Relaxed structures: PtNiSi2

The amount of Ge in PtNiSi2 was varied, by putting it in place of one Si atom (next to 2 Ni, 4 Pt and 5 Si) in cells of 24 and 12 atoms. In each cell the atoms and the lattice relaxed.

Ge substituting for Si (next to 2 Ni, 4 Pt and 5 Si) in PtNiSi2 (Pm), 8.33% Ge, relaxed in r2SCAN:
24
Lattice="4.8463 -3.3299 0.0087 -4.8463 -3.3299 -0.0087 -0.0185 3.3299 -9.7798" pbc="T T T"
Si -0.751 0 -9.752
Ni -3.265 0 -9.692
Ni 1.567 0 -9.679
Si 4.107 0 -9.717
Pt -1.643 -1.663 -8.06
Si 0.785 -1.666 -8.112
Pt 3.203 -1.667 -8.051
Si 0.785 1.666 -8.112
Ni 1.58 -3.33 -6.521
Ni 1.596 0 -6.521
Si -0.752 -3.33 -6.433
Si -0.74 0 -6.444
Si -4.095 -1.674 -5.041
Si 0.751 -1.655 -5.032
Ni 3.197 -1.696 -5.026
Ni -1.649 -1.634 -5.035
Ge -0.826 -3.33 -3.416
Pt 1.628 -3.33 -3.358
Si -0.83 0 -3.415
Pt 1.536 0 -3.326
Pt 3.235 -1.696 -1.565
Pt -1.611 -1.634 -1.573
Si 0.811 -4.999 -1.508
Si 0.811 -1.661 -1.508

Ge substituting for Si (next to 2 Ni, 4 Pt and 5 Si) in PtNiSi2 (Pm), 8.33% Ge, relaxed in PBEsol:
24
Lattice="4.8582 -3.3242 0.0082 -4.8582 -3.3242 -0.0082 -0.0178 3.3242 -9.6773" pbc="T T T"
Ni -3.27 0 -9.592
Si -0.753 0 -9.646
Ni 1.576 0 -9.577
Si 4.117 0 -9.612
Pt -1.654 -1.659 -7.975
Si 0.785 -1.664 -8.029
Pt 3.204 -1.665 -7.967
Si 0.785 1.664 -8.029
Ni 1.585 -3.324 -6.456
Ni 1.602 0 -6.459
Si -0.756 -3.324 -6.366
Si -0.743 0 -6.376
Si -4.098 -1.672 -4.989
Si 0.76 -1.652 -4.98
Ni 3.204 -1.691 -4.972
Ni -1.654 -1.633 -4.98
Ge -0.82 -3.324 -3.375
Si -0.825 0 -3.373
Pt 1.642 -3.324 -3.322
Pt 1.552 0 -3.289
Pt 3.234 -1.692 -1.551
Pt -1.624 -1.632 -1.559
Si 0.809 -4.988 -1.496
Si 0.809 -1.661 -1.496

Ge substituting for Si (next to 2 Ni, 4 Pt and 5 Si) in PtNiSi2 (Pm), 16.7% Ge, relaxed in r2SCAN:
12
Lattice="0 3.327 0 4.8678 0 0.0033 -0.0079 0 -9.8399" pbc="T T T"
Si 4.133 0 -9.785
Ni 1.582 0 -9.728
Si 0.802 1.664 -8.164
Pt 3.233 1.664 -8.108
Ni 1.601 0 -6.58
Si 4.135 0 -6.491
Si 0.781 1.664 -5.081
Ni 3.213 1.664 -5.105
Ge 4.027 0 -3.441
Pt 1.587 0 -3.346
Si 0.816 1.664 -1.509
Pt 3.242 1.664 -1.523

Ge substituting for Si (next to 2 Ni, 4 Pt and 5 Si) in PtNiSi2 (Pm), 16.7% Ge, relaxed in PBEsol:
12
Lattice="0 3.3099 0 4.8821 0 0.0031 -0.0075 0 -9.7578" pbc="T T T"
Si 4.146 0 -9.7
Ni 1.589 0 -9.649
Si 0.802 1.655 -8.097
Pt 3.235 1.655 -8.042
Ni 1.608 0 -6.528
Si 4.144 0 -6.436
Ni 3.218 1.655 -5.059
Si 0.789 1.655 -5.037
Ge 4.049 0 -3.405
Pt 1.605 0 -3.319
Si 0.814 1.655 -1.502
Pt 3.241 1.655 -1.513
